Relaxed structures: AgCuAl4

Films of AgCuAl4 with (11-20) faces were cut to different thicknesses. Each has the bulk's composition, and bare surfaces. The in-plane lattice was held at the bulk's, and all atoms relaxed.

AgCuAl4 (P3m1), relaxed in PBEsol:
{"group": "P3m1", "cell": {"a": 2.824, "c": 13.348}, "sites": [["Ag", "1b", "1/3", "2/3", 0.5099], ["Al", "1a", 0, 0, 0.1672], ["Al", "1b", "1/3", "2/3", 0.9917], ["Al", "1c", "2/3", "1/3", 0.3424], ["Al", "1c", "2/3", "1/3", 0.8166], ["Cu", "1a", 0, 0, 0.6723]]}

AgCuAl4 (P3m1), relaxed in r2SCAN+rVV10:
{"group": "P3m1", "cell": {"a": 2.815, "c": 13.343}, "sites": [["Ag", "1b", "1/3", "2/3", 0.5097], ["Al", "1a", 0, 0, 0.1661], ["Al", "1b", "1/3", "2/3", 0.9924], ["Al", "1c", "2/3", "1/3", 0.3401], ["Al", "1c", "2/3", "1/3", 0.8184], ["Cu", "1a", 0, 0, 0.6733]]}

The (11-20) surface of AgCuAl4 (P3m1), 4.2 Å film, relaxed in r2SCAN (doubtful: the cells may differ in a second way, such as a distortion that only some of them made, so their differences needn't come from the stated change):
18
Lattice="13.3544 0 0 0 4.8913 0 0 0 15.8273" pbc="T T F"
Al 8.846 0.365 6.522
Al 2.41 1.336 6.516
Ag 6.529 1.643 6.48
Al 0.097 2.588 6.525
Al 11.121 3.928 6.531
Cu 4.38 4.824 6.73
Al 0.09 0.174 7.914
Al 11.111 1.458 7.914
Cu 4.357 2.373 7.914
Al 8.834 2.786 7.914
Al 2.376 3.767 7.914
Ag 6.623 4.095 7.914
Cu 4.38 4.824 9.098
Al 8.846 0.365 9.305
Al 2.41 1.336 9.311
Ag 6.529 1.643 9.347
Al 0.097 2.588 9.302
Al 11.121 3.928 9.297

The (11-20) surface of AgCuAl4 (P3m1), 4.2 Å film, relaxed in PBEsol (doubtful: the cells may differ in a second way, such as a distortion that only some of them made, so their differences needn't come from the stated change):
18
Lattice="13.3596 0 0 0 4.8897 0 0 0 15.8273" pbc="T T F"
Al 8.81 0.329 6.516
Al 2.442 1.363 6.511
Ag 6.533 1.64 6.505
Al 0.103 2.59 6.522
Al 11.107 3.913 6.53
Cu 4.408 4.844 6.732
Al 0.094 0.176 7.914
Al 11.099 1.448 7.914
Cu 4.381 2.395 7.914
Al 8.788 2.741 7.914
Al 2.408 3.798 7.914
Ag 6.624 4.089 7.914
Cu 4.408 4.844 9.096
Al 8.81 0.329 9.312
Al 2.442 1.363 9.317
Ag 6.533 1.64 9.323
Al 0.103 2.59 9.305
Al 11.107 3.913 9.297

The (11-20) surface of AgCuAl4 (P3m1), 4.2 Å film, relaxed in r2SCAN+rVV10 (doubtful: the cells may differ in a second way, such as a distortion that only some of them made, so their differences needn't come from the stated change):
18
Lattice="13.3445 0 0 0 4.8749 0 0 0 15.8273" pbc="T T F"
Al 8.825 0.354 6.514
Al 2.423 1.341 6.511
Ag 6.517 1.644 6.484
Al 0.098 2.581 6.521
Al 11.111 3.909 6.527
Cu 4.385 4.806 6.731
Al 0.089 0.175 7.914
Al 11.099 1.448 7.914
Cu 4.36 2.37 7.914
Al 8.817 2.764 7.914
Al 2.38 3.762 7.914
Ag 6.62 4.087 7.914
Cu 4.385 4.806 9.097
Al 8.825 0.354 9.313
Al 2.423 1.341 9.316
Ag 6.517 1.644 9.343
Al 0.098 2.581 9.306
Al 11.111 3.909 9.3

The (11-20) surface of AgCuAl4 (P3m1), 5.7 Å film, relaxed in r2SCAN (doubtful: the cells may differ in a second way, such as a distortion that only some of them made, so their differences needn't come from the stated change):
24
Lattice="13.3544 0 0 0 4.8913 0 0 0 17.2409" pbc="T T F"
Al 8.818 0.303 6.544
Al 2.397 1.35 6.537
Ag 6.576 1.668 6.471
Al 0.076 2.594 6.573
Al 11.137 3.934 6.577
Cu 4.356 4.886 6.897
Cu 4.398 2.347 7.811
Al 8.805 2.748 7.799
Ag 6.598 4.128 7.823
Al 0.107 0.174 7.867
Al 11.102 1.458 7.866
Al 2.403 3.757 7.855
Al 8.805 0.302 9.442
Al 2.403 1.311 9.386
Ag 6.598 1.683 9.417
Al 0.107 2.619 9.374
Al 11.102 3.904 9.375
Cu 4.398 4.793 9.43
Cu 4.356 2.44 10.344
Al 0.076 0.148 10.668
Al 11.137 1.488 10.663
Al 8.818 2.749 10.697
Al 2.397 3.796 10.704
Ag 6.576 4.113 10.77

The (11-20) surface of AgCuAl4 (P3m1), 5.7 Å film, relaxed in PBEsol (doubtful: the cells may differ in a second way, such as a distortion that only some of them made, so their differences needn't come from the stated change):
24
Lattice="13.3596 0 0 0 4.8897 0 0 0 17.2409" pbc="T T F"
Al 8.786 0.27 6.52
Al 2.426 1.378 6.515
Ag 6.577 1.648 6.506
Al 0.087 2.603 6.561
Al 11.125 3.92 6.568
Cu 4.378 0.025 6.91
Cu 4.413 2.373 7.814
Al 8.776 2.711 7.798
Ag 6.597 4.107 7.835
Al 0.115 0.184 7.859
Al 11.093 1.446 7.862
Al 2.425 3.784 7.856
Al 8.776 0.266 9.443
Al 2.425 1.339 9.385
Ag 6.597 1.662 9.406
Al 0.115 2.629 9.382
Al 11.093 3.891 9.378
Cu 4.413 4.818 9.427
Cu 4.378 2.47 10.331
Al 0.087 0.158 10.679
Al 11.125 1.475 10.673
Al 8.786 2.715 10.721
Al 2.426 3.823 10.726
Ag 6.577 4.093 10.735

The (11-20) surface of AgCuAl4 (P3m1), 5.7 Å film, relaxed in r2SCAN+rVV10 (doubtful: the cells may differ in a second way, such as a distortion that only some of them made, so their differences needn't come from the stated change):
24
Lattice="13.3445 0 0 0 4.8749 0 0 0 17.2409" pbc="T T F"
Al 8.805 0.303 6.537
Al 2.401 1.347 6.531
Ag 6.566 1.667 6.48
Al 0.078 2.584 6.569
Al 11.125 3.919 6.573
Cu 4.359 4.868 6.898
Cu 4.398 2.337 7.82
Al 8.796 2.739 7.804
Ag 6.591 4.118 7.834
Al 0.108 0.172 7.869
Al 11.092 1.452 7.867
Al 2.404 3.744 7.858
Al 8.796 0.302 9.436
Al 2.404 1.307 9.383
Ag 6.591 1.681 9.407
Al 0.108 2.609 9.372
Al 11.092 3.889 9.373
Cu 4.398 4.774 9.421
Cu 4.359 2.431 10.343
Al 0.078 0.147 10.672
Al 11.125 1.481 10.668
Al 8.805 2.74 10.704
Al 2.401 3.784 10.71
Ag 6.566 4.105 10.761

The (11-20) surface of AgCuAl4 (P3m1), 7.1 Å film, relaxed in r2SCAN:
30
Lattice="13.3544 0 0 0 4.8913 0 0 0 18.6545" pbc="T T F"
Al 8.875 0.762 6.511
Al 2.365 0.871 6.541
Ag 6.608 2.324 6.487
Al 0.042 2.455 6.597
Al 11.165 4.054 6.598
Cu 4.314 4.264 6.881
Ag 6.655 4.782 7.823
Al 0.079 0.018 7.926
Al 11.129 1.605 7.928
Cu 4.339 1.77 7.891
Al 8.844 3.19 7.869
Al 2.34 3.297 7.908
Al 2.435 0.832 9.327
Al 8.829 0.778 9.327
Ag 6.529 2.335 9.327
Al 0.078 2.459 9.327
Al 11.13 4.036 9.327
Cu 4.423 4.146 9.327
Al 0.079 0.018 10.729
Al 11.129 1.605 10.727
Al 2.34 3.297 10.746
Cu 4.339 1.77 10.763
Al 8.844 3.19 10.786
Ag 6.655 4.782 10.832
Cu 4.314 4.264 11.773
Al 8.875 0.762 12.143
Al 2.365 0.871 12.113
Al 0.042 2.455 12.057
Al 11.165 4.054 12.057
Ag 6.608 2.324 12.168

The (11-20) surface of AgCuAl4 (P3m1), 7.1 Å film, relaxed in PBEsol:
30
Lattice="13.3596 0 0 0 4.8897 0 0 0 18.6545" pbc="T T F"
Al 2.413 0.804 6.538
Al 8.836 0.823 6.5
Ag 6.581 2.389 6.526
Al 0.05 2.443 6.569
Al 11.156 4.072 6.571
Cu 4.36 4.172 6.89
Ag 6.65 4.846 7.846
Al 0.092 0.006 7.908
Al 11.113 1.628 7.914
Cu 4.364 1.696 7.926
Al 2.368 3.239 7.908
Al 8.809 3.24 7.86
Al 2.44 0.775 9.327
Al 8.804 0.834 9.327
Ag 6.542 2.397 9.327
Al 0.08 2.454 9.327
Cu 4.43 4.111 9.327
Al 11.119 4.057 9.327
Al 0.092 0.006 10.747
Al 11.113 1.628 10.74
Cu 4.364 1.696 10.728
Al 2.368 3.239 10.746
Al 8.809 3.24 10.794
Ag 6.65 4.846 10.808
Cu 4.36 4.172 11.764
Al 2.413 0.804 12.116
Al 0.05 2.443 12.086
Ag 6.581 2.389 12.128
Al 11.156 4.072 12.083
Al 8.836 0.823 12.154

The (11-20) surface of AgCuAl4 (P3m1), 7.1 Å film, relaxed in r2SCAN+rVV10:
30
Lattice="13.3445 0 0 0 4.8749 0 0 0 18.6545" pbc="T T F"
Al 8.856 0.764 6.507
Al 2.376 0.864 6.54
Ag 6.582 2.322 6.498
Al 0.046 2.446 6.591
Al 11.153 4.041 6.59
Cu 4.325 4.242 6.884
Ag 6.649 4.771 7.835
Al 0.083 0.017 7.923
Al 11.116 1.6 7.924
Cu 4.342 1.758 7.905
Al 8.828 3.179 7.868
Al 2.347 3.286 7.909
Al 2.435 0.828 9.327
Al 8.816 0.775 9.327
Ag 6.527 2.332 9.327
Al 0.083 2.453 9.327
Al 11.114 4.022 9.327
Cu 4.427 4.136 9.327
Al 0.083 0.017 10.731
Al 11.116 1.6 10.73
Cu 4.342 1.758 10.749
Al 2.347 3.286 10.745
Al 8.828 3.179 10.786
Ag 6.649 4.771 10.82
Cu 4.325 4.242 11.771
Al 8.856 0.764 12.148
Al 2.376 0.864 12.115
Al 0.046 2.446 12.064
Al 11.153 4.041 12.064
Ag 6.582 2.322 12.156

The (11-20) surface of AgCuAl4 (P3m1), 8.5 Å film, relaxed in r2SCAN:
36
Lattice="13.3544 0 0 0 4.8913 0 0 0 20.0681" pbc="T T F"
Ag 6.554 2.403 6.48
Al 2.395 0.797 6.607
Al 8.843 0.85 6.566
Al 0.064 2.413 6.681
Al 11.137 4.093 6.682
Cu 4.339 4.208 6.958
Al 8.803 3.269 7.828
Ag 6.636 4.871 7.82
Al 11.102 1.63 7.946
Cu 4.363 1.722 7.926
Al 2.372 3.222 7.909
Al 0.117 4.878 7.955
Al 2.45 0.747 9.344
Ag 6.576 2.44 9.322
Al 8.796 0.838 9.368
Al 0.108 2.432 9.385
Cu 4.396 4.03 9.439
Al 11.108 4.07 9.378
Cu 4.396 1.584 10.63
Al 11.108 1.624 10.691
Al 2.45 3.193 10.724
Al 8.796 3.284 10.7
Al 0.108 4.878 10.683
Ag 6.576 4.886 10.746
Al 0.117 2.432 12.114
Al 11.102 4.075 12.122
Cu 4.363 4.168 12.142
Al 2.372 0.777 12.159
Al 8.803 0.823 12.24
Ag 6.636 2.425 12.248
Cu 4.339 1.762 13.11
Al 11.137 1.647 13.387
Al 0.064 4.859 13.387
Al 2.395 3.243 13.461
Al 8.843 3.296 13.502
Ag 6.554 4.849 13.588

The (11-20) surface of AgCuAl4 (P3m1), 8.5 Å film, relaxed in PBEsol:
36
Lattice="13.3596 0 0 0 4.8897 0 0 0 20.0681" pbc="T T F"
Al 8.805 0.884 6.548
Ag 6.545 2.431 6.523
Al 2.44 0.757 6.6
Al 0.076 2.405 6.662
Al 11.126 4.106 6.664
Cu 4.375 4.154 6.978
Ag 6.636 0.008 7.847
Al 8.772 3.295 7.809
Al 11.089 1.645 7.924
Cu 4.386 1.685 7.947
Al 2.394 3.187 7.904
Al 0.127 4.869 7.932
Al 2.459 0.72 9.341
Ag 6.58 2.463 9.332
Al 8.775 0.869 9.362
Al 0.108 2.426 9.381
Al 11.096 4.083 9.373
Cu 4.407 4.021 9.454
Cu 4.407 1.576 10.615
Ag 6.58 0.018 10.736
Al 11.096 1.638 10.695
Al 2.459 3.165 10.727
Al 8.775 3.314 10.706
Al 0.108 4.871 10.687
Al 0.127 2.424 12.137
Cu 4.386 4.129 12.121
Al 11.089 4.09 12.144
Al 2.394 0.742 12.164
Ag 6.636 2.452 12.221
Al 8.772 0.85 12.259
Cu 4.375 1.709 13.09
Al 11.126 1.661 13.404
Al 0.076 4.85 13.406
Al 2.44 3.201 13.468
Al 8.805 3.329 13.52
Ag 6.545 4.876 13.545

The (11-20) surface of AgCuAl4 (P3m1), 8.5 Å film, relaxed in r2SCAN+rVV10:
36
Lattice="13.3445 0 0 0 4.8749 0 0 0 20.0681" pbc="T T F"
Ag 6.537 2.401 6.496
Al 2.406 0.792 6.608
Al 8.826 0.848 6.563
Al 0.068 2.406 6.676
Al 11.126 4.078 6.676
Cu 4.346 4.183 6.966
Al 8.791 3.259 7.833
Ag 6.629 4.859 7.837
Al 11.091 1.625 7.944
Cu 4.365 1.71 7.946
Al 2.374 3.209 7.914
Al 0.118 4.861 7.952
Al 2.447 0.743 9.346
Ag 6.571 2.436 9.326
Al 8.788 0.837 9.368
Al 0.107 2.423 9.383
Cu 4.398 4.022 9.441
Al 11.097 4.057 9.375
Cu 4.398 1.584 10.627
Al 11.097 1.619 10.693
Al 2.447 3.181 10.722
Al 8.788 3.275 10.701
Al 0.107 4.861 10.685
Ag 6.571 4.873 10.742
Al 0.118 2.423 12.116
Cu 4.365 4.148 12.123
Al 11.091 4.062 12.124
Al 2.374 0.772 12.154
Al 8.791 0.821 12.235
Ag 6.629 2.422 12.231
Cu 4.346 1.745 13.102
Al 11.126 1.641 13.392
Al 0.068 4.843 13.393
Al 2.406 3.23 13.46
Al 8.826 3.285 13.505
Ag 6.537 4.839 13.572
